Relaxed structures: ZrAl2

One point defect at a time was put into ZrAl2: Al vacancy (site 1 of 2); Al vacancy (site 2 of 2); Zr vacancy. The perfect cell has 36 atoms. Its lattice was held, and the atoms relaxed.

A neutral Al vacancy (site 1 of 2) in ZrAl2 (P63/mmc), 36-atom cell, relaxed in r2SCAN (VASP):
{"group": "Amm2", "cell": {"a": 8.738, "b": 15.826, "c": 9.137}, "sites": [["Al", "2a", 0, 0, 0.8336], ["Al", "4c", 0.2588, 0, 0.0148], ["Al", "4d", 0, 0.0812, 0.5868], ["Al", "4d", 0, 0.0854, 0.0863], ["Al", "4d", 0, 0.1671, 0.3298], ["Al", "4d", 0, 0.2483, 0.0854], ["Al", "4e", 0.5, 0.0794, 0.3891], ["Al", "4e", 0.5, 0.0851, 0.9242], ["Al", "4e", 0.5, 0.1622, 0.6694], ["Al", "4e", 0.5, 0.2483, 0.9126], ["Al", "8f", 0.2523, 0.1651, 0.4987], ["Zr", "4c", 0.1812, 0, 0.3364], ["Zr", "4c", 0.3156, 0, 0.6666], ["Zr", "8f", 0.1843, 0.1665, 0.8337], ["Zr", "8f", 0.3133, 0.1704, 0.1657]]}

A neutral Al vacancy (site 1 of 2) in ZrAl2 (P63/mmc), 36-atom cell, relaxed in PBEsol (VASP):
{"group": "Amm2", "cell": {"a": 8.709, "b": 15.762, "c": 9.1}, "sites": [["Al", "2a", 0, 0, 0.1658], ["Al", "4c", 0.2601, 0, 0.9823], ["Al", "4d", 0, 0.0812, 0.4127], ["Al", "4d", 0, 0.0855, 0.9134], ["Al", "4d", 0, 0.1672, 0.6701], ["Al", "4d", 0, 0.2484, 0.9145], ["Al", "4e", 0.5, 0.0792, 0.6154], ["Al", "4e", 0.5, 0.0852, 0.0747], ["Al", "4e", 0.5, 0.1615, 0.3307], ["Al", "4e", 0.5, 0.2484, 0.088], ["Al", "8f", 0.2526, 0.1647, 0.5016], ["Zr", "4c", 0.181, 0, 0.6632], ["Zr", "4c", 0.3156, 0, 0.3331], ["Zr", "8f", 0.1842, 0.1664, 0.1661], ["Zr", "8f", 0.3131, 0.1709, 0.8345]]}

A neutral Al vacancy (site 2 of 2) in ZrAl2 (P63/mmc), 36-atom cell, relaxed in r2SCAN (VASP):
{"group": "P-31m", "cell": {"a": 9.137, "c": 8.738}, "sites": [["Al", "1b", 0, 0, 0.5], ["Al", "2c", "1/3", "2/3", 0], ["Al", "2d", "1/3", "2/3", 0.5], ["Al", "6k", 0, 0.1662, 0.7688], ["Al", "12l", 0.1628, 0.4935, 0.7487], ["Zr", "6k", 0, 0.3325, 0.4348], ["Zr", "6k", 0, 0.3391, 0.0665]]}

A neutral Al vacancy (site 2 of 2) in ZrAl2 (P63/mmc), 36-atom cell, relaxed in PBEsol (VASP):
{"group": "P-31m", "cell": {"a": 9.1, "c": 8.709}, "sites": [["Al", "1b", 0, 0, 0.5], ["Al", "2c", "1/3", "2/3", 0], ["Al", "2d", "1/3", "2/3", 0.5], ["Al", "6k", 0, 0.1659, 0.7722], ["Al", "12l", 0.1627, 0.4931, 0.7485], ["Zr", "6k", 0, 0.3322, 0.4346], ["Zr", "6k", 0, 0.3396, 0.0665]]}

A neutral Zr vacancy in ZrAl2 (P63/mmc), 36-atom cell, relaxed in r2SCAN (VASP):
{"group": "P31m", "cell": {"a": 9.137, "c": 8.738}, "sites": [["Al", "3c", 0, 0.4944, 0.2476], ["Al", "3c", 0, 0.6583, 0.4999], ["Al", "3c", 0, 0.665, 0.0005], ["Al", "3c", 0, 0.8359, 0.7556], ["Al", "6d", 0.1659, 0.338, 0.248], ["Al", "6d", 0.1693, 0.6631, 0.7504], ["Zr", "1a", 0, 0, 0.0786], ["Zr", "2b", "1/3", "2/3", 0.0623], ["Zr", "2b", "1/3", "2/3", 0.435], ["Zr", "3c", 0, 0.321, 0.562], ["Zr", "3c", 0, 0.33, 0.9348]]}

A neutral Zr vacancy in ZrAl2 (P63/mmc), 36-atom cell, relaxed in PBEsol (VASP):
{"group": "P31m", "cell": {"a": 9.1, "c": 8.709}, "sites": [["Al", "3c", 0, 0.164, 0.2448], ["Al", "3c", 0, 0.3347, 0.9995], ["Al", "3c", 0, 0.3413, 0.5001], ["Al", "3c", 0, 0.5056, 0.7524], ["Al", "6d", 0.1655, 0.8279, 0.7517], ["Al", "6d", 0.1693, 0.5064, 0.2496], ["Zr", "1a", 0, 0, 0.9223], ["Zr", "2b", "1/3", "2/3", 0.5653], ["Zr", "2b", "1/3", "2/3", 0.9376], ["Zr", "3c", 0, 0.6699, 0.0653], ["Zr", "3c", 0, 0.6781, 0.4376]]}
